Relaxed structures: Ta3Nb4C3N4

The amount of O in Ta3Nb4C3N4 was varied, by putting it in place of one N atom (site 2 of 4) in cells of 42 and 14 atoms. In each cell the atoms and the lattice relaxed.

Ta3Nb4C3N4 (P3m1), relaxed in SCAN (VASP):
{"group": "P3m1", "cell": {"a": 2.994, "c": 20.097}, "sites": [["C", "1b", "1/3", "2/3", 0.0019], ["C", "1b", "1/3", "2/3", 0.2852], ["C", "1b", "1/3", "2/3", 0.571], ["N", "1b", "1/3", "2/3", 0.1432], ["N", "1b", "1/3", "2/3", 0.4262], ["N", "1b", "1/3", "2/3", 0.7161], ["N", "1b", "1/3", "2/3", 0.8563], ["Nb", "1c", "2/3", "1/3", 0.5], ["Nb", "1c", "2/3", "1/3", 0.6419], ["Nb", "1c", "2/3", "1/3", 0.7861], ["Nb", "1c", "2/3", "1/3", 0.9303], ["Ta", "1c", "2/3", "1/3", 0.0711], ["Ta", "1c", "2/3", "1/3", 0.2155], ["Ta", "1c", "2/3", "1/3", 0.3552]]}

O substituting for N (site 2 of 4) in Ta3Nb4C3N4 (P3m1), 8.33% O, relaxed in r2SCAN (VASP):
{"group": "P31m", "cell": {"a": 5.179, "c": 20.106}, "sites": [["C", "1a", 0, 0, 0.286], ["C", "1a", 0, 0, 0.5717], ["C", "1a", 0, 0, 0.9998], ["C", "2b", "1/3", "2/3", 0.2855], ["C", "2b", "1/3", "2/3", 0.572], ["C", "2b", "1/3", "2/3", 0.9998], ["N", "1a", 0, 0, 0.1426], ["N", "1a", 0, 0, 0.7161], ["N", "1a", 0, 0, 0.8555], ["N", "2b", "1/3", "2/3", 0.1425], ["N", "2b", "1/3", "2/3", 0.4283], ["N", "2b", "1/3", "2/3", 0.7162], ["N", "2b", "1/3", "2/3", 0.8555], ["Nb", "3c", 0, 0.3332, 0.6428], ["Nb", "3c", 0, 0.3333, 0.929], ["Nb", "3c", 0, 0.3333, 0.786], ["Nb", "3c", 0, 0.3367, 0.5021], ["O", "1a", 0, 0, 0.4282], ["Ta", "3c", 0, 0.3333, 0.2149], ["Ta", "3c", 0, 0.3333, 0.07], ["Ta", "3c", 0, 0.337, 0.3553]]}

O substituting for N (site 2 of 4) in Ta3Nb4C3N4 (P3m1), 8.33% O, relaxed in PBEsol (VASP):
{"group": "P31m", "cell": {"a": 5.144, "c": 19.992}, "sites": [["C", "1a", 0, 0, 0.0006], ["C", "1a", 0, 0, 0.4281], ["C", "1a", 0, 0, 0.7139], ["C", "2b", "1/3", "2/3", 0.0006], ["C", "2b", "1/3", "2/3", 0.4279], ["C", "2b", "1/3", "2/3", 0.7144], ["N", "1a", 0, 0, 0.1446], ["N", "1a", 0, 0, 0.2839], ["N", "1a", 0, 0, 0.8575], ["N", "2b", "1/3", "2/3", 0.1446], ["N", "2b", "1/3", "2/3", 0.2839], ["N", "2b", "1/3", "2/3", 0.5714], ["N", "2b", "1/3", "2/3", 0.8576], ["Nb", "3c", 0, 0.6635, 0.498], ["Nb", "3c", 0, "2/3", 0.2141], ["Nb", "3c", 0, 0.6667, 0.0714], ["Nb", "3c", 0, 0.6667, 0.3569], ["O", "1a", 0, 0, 0.5715], ["Ta", "3c", 0, 0.6633, 0.6442], ["Ta", "3c", 0, 0.6667, 0.9299], ["Ta", "3c", 0, 0.6667, 0.7853]]}

O substituting for N (site 2 of 4) in Ta3Nb4C3N4 (P3m1), 25% O, relaxed in r2SCAN (VASP):
14
Lattice="2.9862 0 0 -1.4931 2.5862 0 0 0 20.2037" pbc="T T T"
Ta 1.493 0.862 1.399
N 0 1.724 2.864
Ta 1.493 0.862 4.314
C 0 1.724 5.763
Ta 1.493 0.862 7.135
O 0 1.724 8.654
Nb 1.493 0.862 10.187
C 0 1.724 11.564
Nb 1.493 0.862 13.018
N 0 1.724 14.482
Nb 1.493 0.862 15.892
N 0 1.724 17.291
Nb 1.493 0.862 18.769
C 0 1.724 20.193

O substituting for N (site 2 of 4) in Ta3Nb4C3N4 (P3m1), 25% O, relaxed in PBEsol (VASP):
14
Lattice="2.9666 0 0 -1.4833 2.5692 0 0 0 20.0819" pbc="T T T"
Ta 1.483 0.856 1.394
N 0 1.713 2.848
Ta 1.483 0.856 4.287
C 0 1.713 5.731
Ta 1.483 0.856 7.106
O 0 1.713 8.608
Nb 1.483 0.856 10.12
C 0 1.713 11.497
Nb 1.483 0.856 12.942
N 0 1.713 14.391
Nb 1.483 0.856 15.793
N 0 1.713 17.183
Nb 1.483 0.856 18.648
C 0 1.713 20.065

O substituting for N (site 2 of 4) in Ta3Nb4C3N4 (P3m1), 25% O, relaxed in SCAN (VASP):
14
Lattice="2.9874 0 0 -1.4937 2.5872 0 0 0 20.2365" pbc="T T T"
C 0 1.725 0.034
Ta 1.494 0.862 1.42
N 0 1.725 2.882
Ta 1.494 0.862 4.322
C 0 1.725 5.759
Ta 1.494 0.862 7.122
O 0 1.725 8.621
Nb 1.494 0.862 10.183
C 0 1.725 11.568
Nb 1.494 0.862 13.031
N 0 1.725 14.507
Nb 1.494 0.862 15.928
N 0 1.725 17.337
Nb 1.494 0.862 18.826
